Relaxed structures: ScCu2GaO4

In ScCu2GaO4, every Ga atom was replaced by Al or In. Each began in the structure of ScCu2GaO4, and the atoms and the lattice relaxed within its symmetry.

ScCu2AlO4 (P-3m1), relaxed in PBEsol (VASP):
{"group": "P-3m1", "cell": {"a": 3.028, "c": 11.364}, "sites": [["Al", "1a", 0, 0, 0], ["Cu", "2d", "1/3", "2/3", 0.2432], ["O", "2d", "1/3", "2/3", 0.0806], ["O", "2d", "1/3", "2/3", 0.4036], ["Sc", "1b", 0, 0, 0.5]]}

ScCu2InO4 (P-3m1), relaxed in PBEsol (VASP):
{"group": "P-3m1", "cell": {"a": 3.256, "c": 11.444}, "sites": [["Cu", "2d", "1/3", "2/3", 0.2551], ["In", "1a", 0, 0, 0], ["O", "2d", "1/3", "2/3", 0.0952], ["O", "2d", "1/3", "2/3", 0.4134], ["Sc", "1b", 0, 0, 0.5]]}

ScCu2AlO4 (P-3m1), held on the lattice of ScCu2GaO4, relaxed in PBEsol (VASP):
{"group": "P-3m1", "cell": {"a": 3.092, "c": 11.39}, "sites": [["Al", "1a", 0, 0, 0], ["Cu", "2d", "1/3", "2/3", 0.2436], ["O", "2d", "1/3", "2/3", 0.0801], ["O", "2d", "1/3", "2/3", 0.405], ["Sc", "1b", 0, 0, 0.5]]}
